Trigonal In5Al3N4P4 from first principles

The starting structure is that of InP (P6_3mc), with 1/2 of the P replaced by N and 3/8 of the In replaced by Al in one ordered arrangement.

We optimised the atoms and lattice with plane-wave PBE in Quantum ESPRESSO, keeping the symmetry. For comparison we relaxed it with the machine-learned potential PET-OMAD-S+D3(BJ).

Computing times, on virtual CPUs of a shared server
Method | k-points | One run
PBE (Quantum ESPRESSO) | 9×9×1 | 2 min on 6 CPUs
PET-OMAD-S+D3(BJ) | n/a | under 1 s on 1 CPU
One run is the wall time to compute the 16-atom cell from scratch, at fixed geometry with those k-points, plus any analysis of its bands, orbitals and charges, which differs between methods.

A machine-learned potential finds that this structure, once disturbed, distorts and gains at least 18 meV per atom. The formation energy's elemental references include orthorhombic P.

Property | PBE | PET-OMAD-S+D3(BJ)
Formation energy (eV/atom) | −0.153 | −0.186
Volume per atom (Å³) | 18.82 | 17.81
Bulk modulus (GPa) | n/a | 101

It has no band gap in PBE.

At 0 K, PET-OMAD-S+D3(BJ) finds no imaginary vibration in a supercell of 64 atoms.

data_In5Al3N4P4
_symmetry_space_group_name_H-M 'P3m1'
_symmetry_Int_Tables_number 156
_cell_length_a 3.747
_cell_length_b 3.747
_cell_length_c 24.761
_cell_angle_alpha 90
_cell_angle_beta 90
_cell_angle_gamma 120
loop_
_atom_site_label
_atom_site_fract_x
_atom_site_fract_y
_atom_site_fract_z
N1 0 0 0.3518
N2 0.3333 0.6667 0.7122
N3 0 0 0.6184
N4 0 0 0.8246
Al1 0.3333 0.6667 0.1204
Al2 0 0 0.9892
Al3 0.3333 0.6667 0.6368
P1 0.3333 0.6667 0.2162
P2 0 0 0.0859
P3 0.3333 0.6667 0.4819
P4 0.3333 0.6667 0.9549
In1 0.3333 0.6667 0.3777
In2 0 0 0.2639
In3 0 0 0.5297
In4 0.3333 0.6667 0.8501
In5 0 0 0.7363